Relaxed structures: Ge8SiC7

Biaxial strain was applied to Ge8SiC7 in the (0001) plane. Positive strain is tensile. Indices refer to the conventional cell of the ordered crystal (P3m1). The atoms and the rest of the lattice relaxed, so that the only stress is the imposed one.

Ge8SiC7 (P3m1), unstable to distortion according to a learned potential, relaxed in rev-vdW-DF2 (VASP):
{"group": "P3m1", "cell": {"a": 2.936, "c": 29.513}, "sites": [["C", "1a", 0, 0, 0.3267], ["C", "1a", 0, 0, 0.4151], ["C", "1a", 0, 0, 0.7035], ["C", "1b", "1/3", "2/3", 0.0773], ["C", "1c", "2/3", "1/3", 0.3442], ["C", "1c", "2/3", "1/3", 0.3977], ["C", "1c", "2/3", "1/3", 0.9375], ["Ge", "1a", 0, 0, 0.0497], ["Ge", "1a", 0, 0, 0.2573], ["Ge", "1a", 0, 0, 0.4847], ["Ge", "1a", 0, 0, 0.965], ["Ge", "1b", "1/3", "2/3", 0.145], ["Ge", "1b", "1/3", "2/3", 0.5866], ["Ge", "1b", "1/3", "2/3", 0.674], ["Ge", "1c", "2/3", "1/3", 0.8698], ["Si", "1a", 0, 0, 0.766]]}

Ge8SiC7 (P3m1), -0.8% biaxial strain in the (0001) plane, relaxed in r2SCAN+rVV10 (VASP):
{"group": "P3m1", "cell": {"a": 2.899, "c": 29.524}, "sites": [["C", "1a", 0, 0, 0.3263], ["C", "1a", 0, 0, 0.4146], ["C", "1a", 0, 0, 0.703], ["C", "1b", "1/3", "2/3", 0.0775], ["C", "1c", "2/3", "1/3", 0.3438], ["C", "1c", "2/3", "1/3", 0.3972], ["C", "1c", "2/3", "1/3", 0.9385], ["Ge", "1a", 0, 0, 0.0499], ["Ge", "1a", 0, 0, 0.2574], ["Ge", "1a", 0, 0, 0.4837], ["Ge", "1a", 0, 0, 0.9661], ["Ge", "1b", "1/3", "2/3", 0.1446], ["Ge", "1b", "1/3", "2/3", 0.5874], ["Ge", "1b", "1/3", "2/3", 0.6734], ["Ge", "1c", "2/3", "1/3", 0.8715], ["Si", "1a", 0, 0, 0.7651]]}

Ge8SiC7 (P3m1), -0.8% biaxial strain in the (0001) plane, relaxed in rev-vdW-DF2 (VASP):
{"group": "P3m1", "cell": {"a": 2.913, "c": 29.523}, "sites": [["C", "1a", 0, 0, 0.3267], ["C", "1a", 0, 0, 0.4149], ["C", "1a", 0, 0, 0.7036], ["C", "1b", "1/3", "2/3", 0.078], ["C", "1c", "2/3", "1/3", 0.344], ["C", "1c", "2/3", "1/3", 0.3976], ["C", "1c", "2/3", "1/3", 0.9372], ["Ge", "1a", 0, 0, 0.0499], ["Ge", "1a", 0, 0, 0.2572], ["Ge", "1a", 0, 0, 0.4846], ["Ge", "1a", 0, 0, 0.9653], ["Ge", "1b", "1/3", "2/3", 0.1457], ["Ge", "1b", "1/3", "2/3", 0.5863], ["Ge", "1b", "1/3", "2/3", 0.6735], ["Ge", "1c", "2/3", "1/3", 0.8695], ["Si", "1a", 0, 0, 0.766]]}

Ge8SiC7 (P3m1), +0.8% biaxial strain in the (0001) plane, relaxed in r2SCAN+rVV10 (VASP):
{"group": "P3m1", "cell": {"a": 2.946, "c": 29.459}, "sites": [["C", "1a", 0, 0, 0.3262], ["C", "1a", 0, 0, 0.415], ["C", "1a", 0, 0, 0.7017], ["C", "1b", "1/3", "2/3", 0.077], ["C", "1c", "2/3", "1/3", 0.344], ["C", "1c", "2/3", "1/3", 0.3973], ["C", "1c", "2/3", "1/3", 0.9396], ["Ge", "1a", 0, 0, 0.0504], ["Ge", "1a", 0, 0, 0.2574], ["Ge", "1a", 0, 0, 0.484], ["Ge", "1a", 0, 0, 0.9662], ["Ge", "1b", "1/3", "2/3", 0.144], ["Ge", "1b", "1/3", "2/3", 0.5872], ["Ge", "1b", "1/3", "2/3", 0.6736], ["Ge", "1c", "2/3", "1/3", 0.8726], ["Si", "1a", 0, 0, 0.7637]]}

Ge8SiC7 (P3m1), +0.8% biaxial strain in the (0001) plane, relaxed in rev-vdW-DF2 (VASP):
{"group": "P3m1", "cell": {"a": 2.96, "c": 29.485}, "sites": [["C", "1a", 0, 0, 0.3264], ["C", "1a", 0, 0, 0.415], ["C", "1a", 0, 0, 0.7028], ["C", "1b", "1/3", "2/3", 0.0771], ["C", "1c", "2/3", "1/3", 0.3441], ["C", "1c", "2/3", "1/3", 0.3974], ["C", "1c", "2/3", "1/3", 0.9383], ["Ge", "1a", 0, 0, 0.0501], ["Ge", "1a", 0, 0, 0.2571], ["Ge", "1a", 0, 0, 0.4846], ["Ge", "1a", 0, 0, 0.9653], ["Ge", "1b", "1/3", "2/3", 0.1449], ["Ge", "1b", "1/3", "2/3", 0.5867], ["Ge", "1b", "1/3", "2/3", 0.6742], ["Ge", "1c", "2/3", "1/3", 0.8706], ["Si", "1a", 0, 0, 0.7653]]}

Ge8SiC7 (P3m1), +1.6% biaxial strain in the (0001) plane, relaxed in r2SCAN+rVV10 (VASP):
{"group": "P3m1", "cell": {"a": 2.969, "c": 29.439}, "sites": [["C", "1a", 0, 0, 0.3263], ["C", "1a", 0, 0, 0.4152], ["C", "1a", 0, 0, 0.7013], ["C", "1b", "1/3", "2/3", 0.0765], ["C", "1c", "2/3", "1/3", 0.3441], ["C", "1c", "2/3", "1/3", 0.3974], ["C", "1c", "2/3", "1/3", 0.94], ["Ge", "1a", 0, 0, 0.0504], ["Ge", "1a", 0, 0, 0.2575], ["Ge", "1a", 0, 0, 0.4842], ["Ge", "1a", 0, 0, 0.9661], ["Ge", "1b", "1/3", "2/3", 0.1436], ["Ge", "1b", "1/3", "2/3", 0.5872], ["Ge", "1b", "1/3", "2/3", 0.6738], ["Ge", "1c", "2/3", "1/3", 0.873], ["Si", "1a", 0, 0, 0.7634]]}

Ge8SiC7 (P3m1), +1.6% biaxial strain in the (0001) plane, relaxed in rev-vdW-DF2 (VASP):
{"group": "P3m1", "cell": {"a": 2.983, "c": 29.464}, "sites": [["C", "1a", 0, 0, 0.3262], ["C", "1a", 0, 0, 0.415], ["C", "1a", 0, 0, 0.7024], ["C", "1b", "1/3", "2/3", 0.0769], ["C", "1c", "2/3", "1/3", 0.344], ["C", "1c", "2/3", "1/3", 0.3973], ["C", "1c", "2/3", "1/3", 0.9389], ["Ge", "1a", 0, 0, 0.0504], ["Ge", "1a", 0, 0, 0.2569], ["Ge", "1a", 0, 0, 0.4846], ["Ge", "1a", 0, 0, 0.9654], ["Ge", "1b", "1/3", "2/3", 0.1446], ["Ge", "1b", "1/3", "2/3", 0.5868], ["Ge", "1b", "1/3", "2/3", 0.6745], ["Ge", "1c", "2/3", "1/3", 0.8713], ["Si", "1a", 0, 0, 0.7649]]}

Ge8SiC7 (P3m1), +1.6% biaxial strain in the (0001) plane, other dimensions held, relaxed in r2SCAN+rVV10 (VASP):
{"group": "P3m1", "cell": {"a": 2.969, "c": 29.497}, "sites": [["C", "1a", 0, 0, 0.3263], ["C", "1a", 0, 0, 0.4152], ["C", "1a", 0, 0, 0.7011], ["C", "1b", "1/3", "2/3", 0.0765], ["C", "1c", "2/3", "1/3", 0.3442], ["C", "1c", "2/3", "1/3", 0.3974], ["C", "1c", "2/3", "1/3", 0.9402], ["Ge", "1a", 0, 0, 0.0505], ["Ge", "1a", 0, 0, 0.2577], ["Ge", "1a", 0, 0, 0.4841], ["Ge", "1a", 0, 0, 0.9662], ["Ge", "1b", "1/3", "2/3", 0.1435], ["Ge", "1b", "1/3", "2/3", 0.5872], ["Ge", "1b", "1/3", "2/3", 0.6737], ["Ge", "1c", "2/3", "1/3", 0.8733], ["Si", "1a", 0, 0, 0.7631]]}

Ge8SiC7 (P3m1), +1.6% biaxial strain in the (0001) plane, other dimensions held, relaxed in rev-vdW-DF2 (VASP):
{"group": "P3m1", "cell": {"a": 2.983, "c": 29.513}, "sites": [["C", "1a", 0, 0, 0.3267], ["C", "1a", 0, 0, 0.4153], ["C", "1a", 0, 0, 0.7025], ["C", "1b", "1/3", "2/3", 0.0763], ["C", "1c", "2/3", "1/3", 0.3444], ["C", "1c", "2/3", "1/3", 0.3977], ["C", "1c", "2/3", "1/3", 0.9386], ["Ge", "1a", 0, 0, 0.0499], ["Ge", "1a", 0, 0, 0.2575], ["Ge", "1a", 0, 0, 0.4848], ["Ge", "1a", 0, 0, 0.965], ["Ge", "1b", "1/3", "2/3", 0.1439], ["Ge", "1b", "1/3", "2/3", 0.587], ["Ge", "1b", "1/3", "2/3", 0.6746], ["Ge", "1c", "2/3", "1/3", 0.871], ["Si", "1a", 0, 0, 0.7649]]}
